Relaxed structures: Mn3Pt

Biaxial strain was applied to Mn3Pt in the (100) plane. Positive strain is tensile. The atoms and the rest of the lattice relaxed, so that the only stress is the imposed one.

Mn3Pt (P-4m2), +1.5% biaxial strain in the (100) plane, spin-polarized, relaxed in PBEsol (VASP):
{"group": "Pmm2", "cell": {"a": 3.622, "b": 3.717, "c": 7.616}, "sites": [["Mn", "1b", 0, 0.5, 0.2609], ["Mn", "1b", 0, 0.5, 0.7609], ["Mn", "1c", 0.5, 0, 0.24], ["Mn", "1c", 0.5, 0, 0.74], ["Mn", "1d", 0.5, 0.5, 0.5002], ["Mn", "1d", 0.5, 0.5, 0.9998], ["Pt", "1a", 0, 0, 0.4991], ["Pt", "1a", 0, 0, 0.9992]]}

Mn3Pt (P-4m2), +3% biaxial strain in the (100) plane, spin-polarized, relaxed in PBEsol (VASP):
{"group": "Pmm2", "cell": {"a": 3.571, "b": 3.772, "c": 3.864}, "sites": [["Mn", "1b", 0, 0.5, 0.5249], ["Mn", "1c", 0.5, 0, 0.4791], ["Mn", "1d", 0.5, 0.5, 0.9998], ["Pt", "1a", 0, 0, 0.9962]]}

Mn3Pt (P-4m2), +4.5% biaxial strain in the (100) plane, spin-polarized, relaxed in PBEsol (VASP):
{"group": "Pmm2", "cell": {"a": 3.513, "b": 3.827, "c": 3.92}, "sites": [["Mn", "1b", 0, 0.5, 0.5284], ["Mn", "1c", 0.5, 0, 0.4781], ["Mn", "1d", 0.5, 0.5, 0.9999], ["Pt", "1a", 0, 0, 0.9936]]}

Mn3Pt (P-4m2), +4.5% biaxial strain in the (100) plane, other dimensions held, spin-polarized, relaxed in PBEsol (VASP):
{"group": "Pmm2", "cell": {"a": 3.662, "b": 3.827, "c": 3.92}, "sites": [["Mn", "1b", 0, 0.5, 0.5266], ["Mn", "1c", 0.5, 0, 0.478], ["Mn", "1d", 0.5, 0.5, 0.9986], ["Pt", "1a", 0, 0, 0.9969]]}
